Relaxed structures: YWN3

Films of YWN3 with (001) faces were cut to different thicknesses. Each has the bulk's composition, and bare surfaces. Indices refer to the conventional cell of the ordered crystal (C2/c). The in-plane lattice was held at the bulk's, and all atoms relaxed.

YWN3 (C2/c), relaxed in r2SCAN (VASP):
{"group": "C2/c", "cell": {"a": 11.012, "b": 9.484, "c": 6.244, "beta": 111.21}, "sites": [["N", "8f", 0.1109, 0.1098, 0.1532], ["N", "8f", 0.133, 0.2409, 0.6535], ["N", "8f", 0.1424, 0.4993, 0.4437], ["W", "8f", 0.2091, 0.4091, 0.7323], ["Y", "4e", 0, 0.0891, 0.75], ["Y", "4e", 0, 0.2943, 0.25]]}

The (001) surface of YWN3 (C2/c), 5.8 Å film, relaxed in r2SCAN (VASP):
20
Lattice="7.2671 0.0254 0 -1.1014 7.1832 0 0 0 18.1743" pbc="T T F"
N 1.773 5.248 6.754
N 1.514 0.825 7.292
N 4.562 3.069 7.355
Y -0.631 4.197 7.431
W 3.514 4.591 7.446
N 4.859 5.789 7.402
W 1.402 6.717 7.991
Y 6.854 0.51 8.507
N -0.073 5.871 8.947
N 3.95 0.177 9.048
N -0.108 2.778 9.126
N 2.814 4.267 9.228
Y 4.255 2.469 9.667
W 1.339 3.421 10.184
W -0.772 5.547 10.728
Y 3.372 5.941 10.744
N 5.149 4.374 10.773
N 5.446 7.094 10.819
N 2.329 2.129 10.883
N 0.968 4.889 11.42

The (001) surface of YWN3 (C2/c), 5.8 Å film, relaxed in PBEsol (VASP):
20
Lattice="7.2011 -0.0001 0 -1.1164 7.114 0 0 0 18.1743" pbc="T T F"
N 1.718 5.212 6.748
N 4.495 3.037 7.336
N 1.508 0.852 7.357
Y -0.639 4.165 7.416
W 3.463 4.568 7.436
N 4.837 5.741 7.382
W 1.378 6.648 8.021
Y 6.789 0.47 8.56
N 3.98 0.151 9.046
N -0.089 5.792 8.964
N -0.182 2.76 9.128
N 2.77 4.233 9.21
Y 4.209 2.441 9.614
W 1.303 3.377 10.153
W -0.782 5.457 10.739
N 2.289 2.059 10.818
N 5.045 4.284 10.793
Y 3.32 5.86 10.758
N 5.387 6.987 10.839
N 0.963 4.813 11.427

The (001) surface of YWN3 (C2/c), 8.7 Å film, relaxed in r2SCAN (VASP):
30
Lattice="7.2671 0.0254 0 -1.1014 7.1832 0 0 0 21.0694" pbc="T T F"
N 4.122 4.711 6.639
N 0.639 5.527 6.916
N 0.262 0.973 7.019
N 3.406 1.147 7.204
Y 4.392 7.112 7.3
W 1.765 0.03 7.511
W 4.034 3.169 7.53
Y 0.529 3.381 7.823
N 5.667 2.862 8.254
N 2.857 3.719 8.916
N 0.365 6.812 9.432
N 4.434 7.183 9.627
N 0.619 2.901 10.189
W 5.999 6.467 10.421
Y 5.694 2.52 10.535
Y 2.302 7.024 10.535
W 2.279 3.407 10.648
N 5.757 4.748 10.88
N 3.23 1.972 11.443
N 2.392 5.077 11.637
N -1.05 7.06 12.153
N 6.036 2.546 12.815
Y 6.244 4.734 13.247
W 6.593 0.98 13.54
W 2.742 5.435 13.558
Y 3.166 1.92 13.769
N 4.693 0.046 13.866
N 3.907 4.096 14.051
N 1.08 5.149 14.154
N 0.836 1.281 14.43

The (001) surface of YWN3 (C2/c), 8.7 Å film, relaxed in PBEsol (VASP):
30
Lattice="7.2011 -0.0001 0 -1.1164 7.114 0 0 0 21.0694" pbc="T T F"
N 4.079 4.69 6.67
N 0.641 5.447 6.912
N 0.247 0.958 7.014
N 3.364 1.158 7.18
Y 4.313 7.038 7.31
W 1.756 0.022 7.509
W 3.996 3.128 7.543
Y 0.541 3.324 7.841
N 5.63 2.796 8.262
N 2.842 3.671 8.944
N 0.337 6.725 9.415
N 4.337 7.093 9.615
N 0.593 2.847 10.186
W 5.908 6.384 10.402
Y 5.62 2.458 10.535
Y 2.242 6.928 10.535
W 2.252 3.351 10.667
N 5.667 4.666 10.883
N 3.197 1.91 11.454
N 2.336 5.015 11.654
N -1.068 7.015 12.125
N 5.952 2.52 12.807
Y 6.147 4.689 13.228
W 6.534 0.957 13.527
W 2.696 5.377 13.561
Y 3.147 1.876 13.759
N 4.686 0.028 13.89
N 3.855 4.031 14.056
N 1.027 5.117 14.157
N 0.863 1.281 14.399

The (001) surface of YWN3 (C2/c), 11.6 Å film, relaxed in r2SCAN (VASP):
40
Lattice="7.2671 0.0254 0 -1.1014 7.1832 0 0 0 23.9644" pbc="T T F"
N 4.065 4.717 6.594
N 0.634 5.548 6.894
N 0.202 0.93 7.073
N 3.327 1.205 7.188
Y 4.326 7.106 7.333
W 1.742 0.019 7.55
W 3.934 3.211 7.529
Y 0.432 3.317 7.733
N 5.572 2.927 8.267
N 2.678 3.844 8.848
N 0.419 6.675 9.475
N 4.449 7.121 9.652
N 0.603 2.431 10.003
W 6.043 6.466 10.436
Y 5.676 2.468 10.489
W 2.195 3.105 10.488
Y 2.375 6.713 10.726
N 5.733 4.748 10.895
N 3.428 1.847 11.078
N 2.034 4.534 11.762
N -1.005 7.068 12.203
N 5.969 2.598 12.887
N 2.563 6.88 13.07
Y 5.921 4.915 13.239
W -0.065 1.314 13.477
Y 3.721 1.976 13.476
W 2.253 5.161 13.528
N 1.528 1.988 13.961
N 3.847 4.506 14.312
N 0.61 4.927 14.489
N 6.719 0.6 15.116
N 3.826 1.517 15.697
Y 1.699 1.102 16.231
W 5.463 1.233 16.435
W 0.388 4.4 16.414
Y 3.97 4.521 16.631
N 6.071 3.24 16.776
N 1.929 3.489 16.891
N 0.395 6.054 17.071
N 4.231 6.91 17.37

The (001) surface of YWN3 (C2/c), 11.6 Å film, relaxed in PBEsol (VASP):
40
Lattice="7.2011 -0.0001 0 -1.1164 7.114 0 0 0 23.9644" pbc="T T F"
N 4.012 4.713 6.631
N 0.649 5.482 6.899
N 0.193 0.922 7.088
N 3.288 1.234 7.187
Y 4.249 7.044 7.355
W 1.742 0.022 7.565
W 3.895 3.194 7.56
Y 0.449 3.274 7.753
N 5.539 2.903 8.288
N 2.657 3.827 8.891
N 0.427 6.592 9.472
N 4.37 7.051 9.647
N 0.585 2.352 9.987
W 5.975 6.407 10.419
Y 5.613 2.425 10.494
W 2.168 3.037 10.504
Y 2.353 6.59 10.739
N 5.649 4.693 10.898
N 3.4 1.778 11.089
N 1.977 4.445 11.786
N -0.998 7.036 12.178
N 5.897 2.589 12.875
N 2.531 6.788 13.067
Y 5.827 4.891 13.225
W -0.073 1.329 13.46
Y 3.683 1.941 13.47
W 2.205 5.074 13.545
N 1.511 2.015 13.978
N 3.81 4.429 14.317
N 0.553 4.889 14.492
N 6.64 0.539 15.073
N 3.758 1.464 15.676
Y 1.646 1.093 16.212
W 5.402 1.172 16.404
W 0.353 4.345 16.399
Y 3.931 4.436 16.609
N 6.008 3.132 16.777
N 1.903 3.445 16.877
N 0.331 5.998 17.065
N 4.168 6.767 17.334
